HfCuP (P-6m2)

This crystal was modelled from HfNiP (P-6m2) by replacing Ni by Cu.

How was it computed?
PBEsol: plane-wave DFT (our DFT code), gave the structure
HSE06: hybrid DFT (our DFT code), relaxed for itself
MACE-MPA-0: machine-learned potential, relaxed for itself

Computing times, on virtual CPUs of a shared Intel Xeon server
Method | k-points | One run
PBEsol (our DFT code) | 11×11×10 | 1.7 min on 1 CPU
r2SCAN (VASP) | 11×11×10 | not given
MS-B86bl (VASP) | 11×11×10 | not given
HSE06 (our DFT code) | 9×9×8 | 91 s on 2 CPUs
HISS+SOC (our DFT code) | 9×9×8 | 2.3 min on 16 CPUs
RPA@r2SCAN (VASP) | n/a | not given
MACE-MPA-0 | n/a | under 1 s on 1 CPU
One run is the wall time to compute the 3-atom cell from scratch, at fixed geometry with those k-points, plus any analysis of its bands, orbitals and charges, which differs between methods. The RPA's time for a cell covers about twenty starts of its program, on the primitive cell and several k-meshes, which count as one run.

The formation energy's elemental references include orthorhombic P. HSE06 tends to make a metal's bands too wide and its moments too large, so a GGA is often nearer to measurement. The density of states is a broadened average over interpolated bands, and can be 20% or more from the value at the Fermi level itself.

Where are the atoms?
The crystal is hexagonal (P-6m2). Its primitive cell in JSON:
{"lattice_angstrom": [[-1.8894, 3.2726, 0.0], [-1.8894, -3.2726, 0.0], [0.0, 0.0, 3.5113]], "species": ["P", "Cu", "Hf"], "fractional": [[0.6667, 0.3333, 0.5], [0.3333, 0.6667, 0.5], [0.0, 0.0, 0.0]]}

What is known of its stability?
At 0 K, PBEsol finds no imaginary vibration at the zone centre, though MACE-MPA-0 finds a vibration that is very soft or unstable. The RPA's numerical error is about 5 meV per atom in a crystal with a clear gap and 15 in one without, or at times three times that, so it doesn't resolve smaller differences. In RPA@r2SCAN (VASP), at the PBEsol geometry and so with some strain energy, this crystal's formation energy from the elements is −0.707 eV/atom.

What does the calculation predict?
Property | Method and value
Formation energy (eV/atom) | PBEsol gives −0.824, HSE06 gives −0.803, MACE-MPA-0 gives −0.699
Volume per atom (Å³) | PBEsol gives 14.47, HSE06 gives 14.81, MACE-MPA-0 gives 14.86
Bulk modulus (GPa) | PBEsol gives 177, HSE06 gives 170, MACE-MPA-0 gives 170
Density of states at E_F (states/eV per atom) | PBEsol gives 0.10, HSE06 gives 0.08
Shear modulus (GPa) | PBEsol gives 94, HSE06 gives 86, MACE-MPA-0 gives 86
Debye temperature from elasticity (K) | PBEsol gives 407, HSE06 gives 393, MACE-MPA-0 gives 392

It has no band gap in PBEsol, and the states at the Fermi level are mainly Hf d. It has none in HSE06 or HISS+SOC either.